Relaxed structures: NbMoAs4

A uniaxial stress strained NbMoAs4 along [010]. Positive strain is tensile. Indices refer to the conventional cell of the ordered crystal (Cm). The atoms and the rest of the lattice relaxed, so that the only stress is the imposed one.

NbMoAs4 (Cm), relaxed in PBE (VASP):
{"group": "Cm", "cell": {"a": 9.292, "b": 3.363, "c": 7.821, "beta": 119.02}, "sites": [["As", "2a", 0.0941, 0.5, 0.8902], ["As", "2a", 0.1485, 0, 0.536], ["As", "2a", 0.3577, 0.5, 0.4733], ["As", "2a", 0.4007, 0, 0.1022], ["Mo", "2a", 0.3446, 0.5, 0.8009], ["Nb", "2a", 0.1544, 0, 0.1974]]}

NbMoAs4 (Cm), relaxed in PBEsol (SIESTA):
{"group": "Cm", "cell": {"a": 9.268, "b": 3.343, "c": 7.747, "beta": 119.08}, "sites": [["As", "2a", 0.0939, 0.5, 0.8886], ["As", "2a", 0.1478, 0, 0.5355], ["As", "2a", 0.3579, 0.5, 0.4728], ["As", "2a", 0.4017, 0, 0.1049], ["Mo", "2a", 0.3444, 0.5, 0.8016], ["Nb", "2a", 0.1543, 0, 0.1965]]}

NbMoAs4 (Cm), -1.2% uniaxial strain along [010], relaxed in r2SCAN (VASP):
{"group": "Cm", "cell": {"a": 9.23, "b": 3.336, "c": 7.802, "beta": 119.05}, "sites": [["As", "2a", 0.0941, 0.5, 0.8917], ["As", "2a", 0.1476, 0, 0.5354], ["As", "2a", 0.3587, 0.5, 0.4742], ["As", "2a", 0.4007, 0, 0.1005], ["Mo", "2a", 0.3437, 0.5, 0.7999], ["Nb", "2a", 0.1553, 0, 0.1983]]}

NbMoAs4 (Cm), -1.2% uniaxial strain along [010], relaxed in PBE (VASP):
{"group": "Cm", "cell": {"a": 9.307, "b": 3.323, "c": 7.846, "beta": 118.92}, "sites": [["As", "2a", 0.0944, 0.5, 0.8902], ["As", "2a", 0.1481, 0, 0.5355], ["As", "2a", 0.3583, 0.5, 0.474], ["As", "2a", 0.4001, 0, 0.1018], ["Mo", "2a", 0.3449, 0.5, 0.8005], ["Nb", "2a", 0.1543, 0, 0.198]]}

NbMoAs4 (Cm), -1.2% uniaxial strain along [010], relaxed in PBEsol (SIESTA):
{"group": "Cm", "cell": {"a": 9.281, "b": 3.303, "c": 7.774, "beta": 118.98}, "sites": [["As", "2a", 0.0942, 0.5, 0.8887], ["As", "2a", 0.1475, 0, 0.5351], ["As", "2a", 0.3585, 0.5, 0.4735], ["As", "2a", 0.401, 0, 0.1045], ["Mo", "2a", 0.3447, 0.5, 0.8012], ["Nb", "2a", 0.1542, 0, 0.1972]]}

NbMoAs4 (Cm), +1.2% uniaxial strain along [010], relaxed in r2SCAN (VASP):
{"group": "Cm", "cell": {"a": 9.204, "b": 3.417, "c": 7.744, "beta": 119.27}, "sites": [["As", "2a", 0.0939, 0.5, 0.892], ["As", "2a", 0.1481, 0, 0.5363], ["As", "2a", 0.3578, 0.5, 0.473], ["As", "2a", 0.4017, 0, 0.1012], ["Mo", "2a", 0.343, 0.5, 0.8008], ["Nb", "2a", 0.1555, 0, 0.1967]]}

NbMoAs4 (Cm), +1.2% uniaxial strain along [010], relaxed in PBE (VASP):
{"group": "Cm", "cell": {"a": 9.278, "b": 3.404, "c": 7.795, "beta": 119.14}, "sites": [["As", "2a", 0.0939, 0.5, 0.8902], ["As", "2a", 0.1488, 0, 0.5365], ["As", "2a", 0.3572, 0.5, 0.4728], ["As", "2a", 0.4013, 0, 0.1026], ["Mo", "2a", 0.3443, 0.5, 0.8014], ["Nb", "2a", 0.1545, 0, 0.1966]]}

NbMoAs4 (Cm), +1.2% uniaxial strain along [010], relaxed in PBEsol (SIESTA):
{"group": "Cm", "cell": {"a": 9.256, "b": 3.383, "c": 7.722, "beta": 119.22}, "sites": [["As", "2a", 0.0936, 0.5, 0.8886], ["As", "2a", 0.1482, 0, 0.536], ["As", "2a", 0.3574, 0.5, 0.4723], ["As", "2a", 0.4022, 0, 0.1053], ["Mo", "2a", 0.3441, 0.5, 0.802], ["Nb", "2a", 0.1544, 0, 0.1958]]}

NbMoAs4 (Cm), +2.4% uniaxial strain along [010], relaxed in r2SCAN (VASP):
{"group": "Cm", "cell": {"a": 9.194, "b": 3.458, "c": 7.713, "beta": 119.39}, "sites": [["As", "2a", 0.0939, 0.5, 0.8922], ["As", "2a", 0.1483, 0, 0.5368], ["As", "2a", 0.3574, 0.5, 0.4723], ["As", "2a", 0.4022, 0, 0.1015], ["Mo", "2a", 0.3427, 0.5, 0.8013], ["Nb", "2a", 0.1555, 0, 0.1958]]}

NbMoAs4 (Cm), +2.4% uniaxial strain along [010], relaxed in PBE (VASP):
{"group": "Cm", "cell": {"a": 9.267, "b": 3.444, "c": 7.766, "beta": 119.26}, "sites": [["As", "2a", 0.0939, 0.5, 0.8904], ["As", "2a", 0.1491, 0, 0.5369], ["As", "2a", 0.3567, 0.5, 0.4721], ["As", "2a", 0.4018, 0, 0.1029], ["Mo", "2a", 0.3439, 0.5, 0.8018], ["Nb", "2a", 0.1546, 0, 0.1958]]}

NbMoAs4 (Cm), +2.4% uniaxial strain along [010], relaxed in PBEsol (SIESTA):
{"group": "Cm", "cell": {"a": 9.244, "b": 3.423, "c": 7.695, "beta": 119.34}, "sites": [["As", "2a", 0.0935, 0.5, 0.8887], ["As", "2a", 0.1485, 0, 0.5366], ["As", "2a", 0.357, 0.5, 0.4716], ["As", "2a", 0.4028, 0, 0.1056], ["Mo", "2a", 0.3438, 0.5, 0.8025], ["Nb", "2a", 0.1544, 0, 0.195]]}

NbMoAs4 (Cm), +2.4% uniaxial strain along [010], other dimensions held, relaxed in r2SCAN (VASP):
{"group": "Cm", "cell": {"a": 9.216, "b": 3.458, "c": 7.776, "beta": 119.15}, "sites": [["As", "2a", 0.0939, 0.5, 0.8929], ["As", "2a", 0.1489, 0, 0.5371], ["As", "2a", 0.357, 0.5, 0.4724], ["As", "2a", 0.4018, 0, 0.1003], ["Mo", "2a", 0.3432, 0.5, 0.8011], ["Nb", "2a", 0.1551, 0, 0.1963]]}

NbMoAs4 (Cm), +2.4% uniaxial strain along [010], other dimensions held, relaxed in PBE (VASP):
{"group": "Cm", "cell": {"a": 9.292, "b": 3.444, "c": 7.821, "beta": 119.02}, "sites": [["As", "2a", 0.0939, 0.5, 0.8911], ["As", "2a", 0.1497, 0, 0.5372], ["As", "2a", 0.3563, 0.5, 0.4721], ["As", "2a", 0.4014, 0, 0.1018], ["Mo", "2a", 0.3444, 0.5, 0.8016], ["Nb", "2a", 0.1543, 0, 0.1962]]}

NbMoAs4 (Cm), +2.4% uniaxial strain along [010], other dimensions held, relaxed in PBEsol (SIESTA):
{"group": "Cm", "cell": {"a": 9.269, "b": 3.423, "c": 7.748, "beta": 119.09}, "sites": [["As", "2a", 0.0937, 0.5, 0.8896], ["As", "2a", 0.149, 0, 0.5369], ["As", "2a", 0.3566, 0.5, 0.4714], ["As", "2a", 0.4022, 0, 0.1044], ["Mo", "2a", 0.3443, 0.5, 0.8022], ["Nb", "2a", 0.1541, 0, 0.1954]]}
